Relaxed structures: TiPtS2Se2

One point defect at a time was put into TiPtS2Se2: Pt-on-Se antisite (next to 1 Pt and 2 Ti); Pt vacancy; Se-on-Pt antisite. The perfect cell has 24 atoms. Its lattice was held, and the atoms relaxed.

TiPtS2Se2 (Pm), relaxed in r2SCAN+rVV10:
{"group": "Pm", "cell": {"a": 5.884, "b": 3.546, "c": 5.92, "beta": 90.07}, "sites": [["Pt", "1b", 0.354, 0.5, 0.9998], ["S", "1a", 0.1779, 0, 0.793], ["S", "1b", 0.6776, 0.5, 0.7325], ["Se", "1a", 0.4979, 0, 0.2674], ["Se", "1b", 0.9999, 0.5, 0.231], ["Ti", "1a", 0.7927, 0, 0.9763]]}

TiPtS2Se2 (Pm), relaxed in rVV10:
{"group": "Pm", "cell": {"a": 5.864, "b": 3.604, "c": 5.979, "beta": 90.05}, "sites": [["Pt", "1b", 0.9987, 0.5, 0.6459], ["S", "1a", 0.7881, 0, 0.8246], ["S", "1b", 0.7262, 0.5, 0.3175], ["Se", "1a", 0.2748, 0, 0.5009], ["Se", "1b", 0.2374, 0.5, 0.0022], ["Ti", "1a", 0.9749, 0, 0.2088]]}

A neutral Pt-on-Se antisite (next to 1 Pt and 2 Ti) in TiPtS2Se2 (Pm), 24-atom cell, relaxed in r2SCAN+rVV10:
24
Lattice="-5.9265 0 -5.8846 5.9137 0 -5.8833 5.9201 -7.0911 0.0006" pbc="T T T"
Ti 5.779 -7.05 -10.607
S 4.31 -5.318 -9.863
Se 7.49 -7.074 -8.838
Se 1.568 -3.565 -8.759
Pt 5.917 -5.318 -7.954
Pt -0.011 -1.769 -7.967
S 4.698 -7.081 -6.913
S 4.698 -3.556 -6.913
S -1.254 -3.542 -6.947
S 4.666 -0.004 -6.946
Se 7.289 -5.318 -5.872
Se 1.379 -1.809 -5.893
Se 7.299 -1.736 -5.892
Pt 1.345 -5.318 -5.808
Ti -0.135 -3.586 -4.724
Ti 5.789 -3.542 -4.643
Ti -0.131 -0.004 -4.643
S 4.309 -5.318 -4.035
S -1.564 -1.795 -3.992
S 4.356 -1.751 -3.991
Se 1.577 -3.562 -2.955
Se 7.494 -7.072 -2.875
Pt 5.865 -5.318 -2.094
Pt -0.004 -1.777 -2.083

A neutral Pt-on-Se antisite (next to 1 Pt and 2 Ti) in TiPtS2Se2 (Pm), 24-atom cell, relaxed in rVV10:
24
Lattice="-5.8641 0 -5.9735 5.8639 0 -5.9847 5.864 -7.2077 -0.0056" pbc="T T T"
Ti 5.733 -7.167 -10.777
S 4.246 -5.406 -10.061
Se 7.471 -7.197 -8.99
Se 1.605 -3.621 -8.917
Pt 5.863 -5.406 -8.092
Pt -0.01 -1.798 -8.095
S 4.629 -7.195 -7.016
S -1.261 -3.603 -7.041
S 4.629 -3.616 -7.016
S 4.603 0 -7.047
Se 7.259 -5.406 -5.959
Se 1.407 -1.834 -5.975
Se 7.271 -1.77 -5.981
Pt 1.397 -5.406 -5.888
Ti -0.131 -3.644 -4.792
Ti 5.724 -3.6 -4.715
Ti -0.14 -0.003 -4.709
S 4.222 -5.406 -4.138
S -1.581 -1.829 -4.08
S 4.283 -1.775 -4.086
Se 1.607 -3.615 -3.005
Se 7.469 -7.19 -2.943
Pt 5.808 -5.406 -2.138
Pt -0.01 -1.806 -2.116

A neutral Pt vacancy in TiPtS2Se2 (Pm), 24-atom cell, relaxed in r2SCAN+rVV10:
23
Lattice="-5.9265 0 -5.8846 5.9137 0 -5.8833 5.9201 -7.0911 0.0006" pbc="T T T"
Se 1.432 -1.712 -11.691
Ti -0.225 -0.197 -10.47
S 4.491 -5.318 -9.876
Se 1.591 -0.019 -8.805
Se 1.636 -3.585 -8.736
Pt 5.99 -5.318 -7.915
Pt 0.046 -1.816 -7.886
Se 0.363 -5.318 -7.213
S 4.751 -3.541 -6.898
S -1.169 -0.005 -6.898
S -1.231 -3.478 -6.745
S 4.689 -0.067 -6.744
Se 7.392 -5.318 -5.864
Se 1.438 -1.833 -5.807
Ti 5.83 -7.008 -4.668
Ti 5.83 -3.629 -4.668
Ti -0.219 -3.348 -4.586
S 4.391 -5.318 -4.051
S 4.366 -1.874 -3.856
S -1.554 -1.671 -3.857
Se 7.563 -7.051 -2.851
Se 1.598 -3.526 -2.921
Pt 0.052 -1.729 -2.002

A neutral Pt vacancy in TiPtS2Se2 (Pm), 24-atom cell, relaxed in rVV10:
23
Lattice="-5.8641 0 -5.9735 5.8639 0 -5.9847 5.864 -7.2077 -0.0056" pbc="T T T"
Se 1.469 -1.746 -11.869
Ti -0.222 -0.206 -10.639
S 4.438 -5.406 -10.075
Se 1.631 -0.013 -8.965
Se 1.668 -3.65 -8.88
Pt 5.94 -5.406 -8.054
Pt 0.053 -1.841 -8.014
Se 0.397 -5.406 -7.323
S 4.686 -7.207 -7.002
S 4.686 -3.605 -7.002
S -1.24 -3.522 -6.837
S 4.624 -0.082 -6.843
Se 7.362 -5.406 -5.951
Se 1.469 -1.858 -5.89
Ti 5.759 -7.12 -4.744
Ti 5.759 -3.691 -4.744
Ti -0.222 -3.398 -4.66
S 4.319 -5.406 -4.121
S 4.292 -1.907 -3.944
S -1.572 -1.697 -3.938
Se 1.631 -3.591 -2.986
Se 7.532 -7.162 -2.907
Pt 0.053 -1.763 -2.035

A neutral Se-on-Pt antisite in TiPtS2Se2 (Pm), 24-atom cell, relaxed in r2SCAN+rVV10:
24
Lattice="-5.9265 0 -5.8846 5.9137 0 -5.8833 5.9201 -7.0911 0.0006" pbc="T T T"
Ti -0.163 -0.027 -10.518
S 4.324 -5.318 -9.903
Se 1.561 -3.542 -8.882
Se 1.574 -0.037 -8.799
Pt 5.911 -5.318 -8.017
Pt -0.016 -1.803 -7.959
S 4.654 -7.087 -6.997
S 4.654 -3.55 -6.997
S -1.308 -3.468 -6.83
S 4.612 -0.077 -6.829
Se 7.294 -5.318 -5.943
Se 1.387 -1.805 -5.89
Se 7.307 -1.741 -5.89
Se 1.459 -5.318 -5.739
Ti 5.755 -3.521 -4.802
Ti -0.166 -0.025 -4.802
Ti -0.157 -3.518 -4.634
S 4.411 -5.318 -4.006
S -1.585 -1.752 -3.979
S 4.336 -1.794 -3.979
Se 1.567 -0.004 -2.998
Se 1.58 -3.508 -2.915
Pt -0.009 -1.743 -2.075
Se 5.986 -5.318 -1.825

A neutral Se-on-Pt antisite in TiPtS2Se2 (Pm), 24-atom cell, relaxed in rVV10:
24
Lattice="-5.8641 0 -5.9735 5.8639 0 -5.9847 5.864 -7.2077 -0.0056" pbc="T T T"
Ti -0.155 -0.034 -10.676
S 4.265 -5.406 -10.096
Se 1.596 -3.601 -9.038
Se 1.619 -0.035 -8.952
Pt 5.863 -5.406 -8.153
Pt -0.011 -1.828 -8.092
S 4.592 -7.202 -7.1
S 4.592 -3.61 -7.1
S -1.319 -3.513 -6.922
S 4.545 -0.091 -6.927
Se 7.268 -5.406 -6.028
Se 1.414 -1.829 -5.975
Se 7.278 -1.775 -5.98
Se 1.497 -5.406 -5.825
Ti 5.685 -3.583 -4.873
Ti -0.179 -0.021 -4.867
Ti -0.155 -3.57 -4.697
S 4.316 -5.406 -4.121
S -1.604 -1.781 -4.068
S 4.26 -1.823 -4.074
Se 1.596 -0.003 -3.059
Se 1.619 -3.569 -2.973
Pt -0.011 -1.775 -2.113
Se 5.931 -5.406 -1.852
